Monoclinic HgZn4SeS3Te from first principles

HgZn4SeS3Te was derived from CdZn4Se4Te (R3m; itself made from CdZn4Se5 by substitution) by replacing Cd by Hg, then replacing 75% of the Se by S in an ordered pattern.

PBEsol: plane-wave DFT (VASP), gave the structure
PBE0: hybrid DFT (VASP), at the PBEsol geometry
PET-OMat-S+D3(BJ): machine-learned potential, relaxed for itself

Computing times, on virtual CPUs of a shared Intel Xeon server
Method | k-points | One run
PBEsol (VASP) | 6×3×2 | 4.1 min on 4 CPUs
PBE0 (VASP) | 3×2×1 | 7.2 min on 12 CPUs
PET-OMat-S+D3(BJ) | n/a | under 1 s on 1 CPU
One run is the wall time to compute the 20-atom cell from scratch, at fixed geometry with those k-points, plus any analysis of its bands, orbitals and charges, which differs between methods.

Spin-orbit coupling is left out of the properties listed below, though the crystal holds Hg and Te. The formation energy's elemental references include the S8 molecule. PBE0 is a global hybrid on PBE. PBE0 typically makes a semiconductor's gap 0.5 eV too wide.

The crystal is monoclinic (Pm). Its primitive cell in POSCAR format:
HgZn4SeS3Te
1.0
1.9796 3.4288 0
5.9345 -3.4263 -0.0017
-1.9745 1.14 -16.6193
Zn S Se Hg Te
8 6 2 2 2
Direct
0.5 0.0928 0.7838
0 0.5972 0.788
0 0.19 0.6
0.5 0.7076 0.593
0 0.7923 0.4068
0.5 0.3126 0.408
0.5 0.9092 0.2275
0 0.4075 0.2262
0 0.9435 0.8269
0.5 0.4405 0.8267
0.5 0.046 0.643
0.5 0.6532 0.4524
0 0.7536 0.2669
0.5 0.2568 0.2675
0 0.5485 0.6414
0 0.1487 0.4539
0 0.9936 0.9761
0.5 0.4928 0.9757
0.5 0.8567 0.0683
0 0.357 0.0678

At 0 K, PET-OMat-S+D3(BJ) finds a vibration that is very soft or unstable. Its PBEsol energy of mixing from HgZn4Se4Te and HgZn4S4Te in the R3m structure is +7 meV/atom.

Method | Band gap (eV) | Formation energy (eV/atom) | Volume per atom (Å³)
PBEsol | 0.00 | −0.536 | 22.55
PBE0 | 0.55 | n/a | n/a
PET-OMat-S+D3(BJ) | n/a | −0.571 | 22.66

It has no band gap in PBEsol.